Ti4MgC2P (P-6m2)

This crystal was modelled from Ti4InC2P (P-6m2) by replacing In by Mg.

Our DFT code relaxed the cell in r2SCAN, with our DFT code's soft PAW datasets, plane waves to 500 eV, Gaussian smearing of 0.1 eV. A copy was also relaxed with the hybrid HSE06 (our DFT code) and PBEsol (our DFT code).

Computing times, on virtual CPUs of a shared AMD EPYC server
Method | k-points | One run
r2SCAN (our DFT code) | 13×13×3 | 47 s on 1 CPU
PBEsol (our DFT code) | 13×13×3 | 20 s on 1 CPU
r2SCAN+SOC (our DFT code) | 13×13×3 | 78 s on 1 CPU
OFR2 (VASP) | 13×13×3 | not given
HSE06 (our DFT code) | 11×11×3 | 44 s on 4 CPUs
HISS (our DFT code) | 11×11×3 | 47 s on 4 CPUs
One run is the wall time to compute the 8-atom cell from scratch, at fixed geometry with those k-points, plus any analysis of its bands, orbitals and charges, which differs between methods.

The formation energy's elemental references include diamond-cubic C and orthorhombic P. The resistivity is only the part that phonons cause in a perfect, ordered crystal, by the Boltzmann equation with harmonic phonons and no thermal expansion. In tests, half of 74 compounds measured 1.1 to 2 times r2SCAN's value, or 1.2 to 2.1 times PBEsol's, in part from their defects. A quarter measured more, carbides often several times as much, and a few about a third less than was computed. The mean over directions is the inverse of the mean conductivity, and is near a polycrystal's value. HSE06 tends to make a metal's bands too wide and its moments too large, so a GGA is often nearer to measurement.

Formation energy (eV/atom): r2SCAN gives −0.855, HSE06 gives −0.856, PBEsol gives −0.801
Volume per atom (Å³): r2SCAN gives 14.11, HSE06 gives 13.88, PBEsol gives 13.76
Resistivity from phonons at 300 K (mean over directions), in μΩ cm: r2SCAN gives 30.8, PBEsol gives 30.3
Bulk modulus (GPa): PBEsol gives 126

It has no band gap in r2SCAN, and the states at the Fermi level are mainly Ti d. It has none in HSE06 or HISS either.

At 0 K, r2SCAN finds no imaginary vibration in a supercell of 400 atoms.

The crystal is hexagonal (P-6m2). Its primitive cell in POSCAR format:
Ti4MgC2P
1.0
3.1393 0 0
-1.5696 2.7187 0
0 0 13.2297
C P Ti Mg
2 1 4 1
Direct
0.6667 0.3333 0.2792
0.6667 0.3333 0.7208
0.3333 0.6667 0.5
0 0 0.3699
0 0 0.6301
0.3333 0.6667 0.1972
0.3333 0.6667 0.8028
0 0 0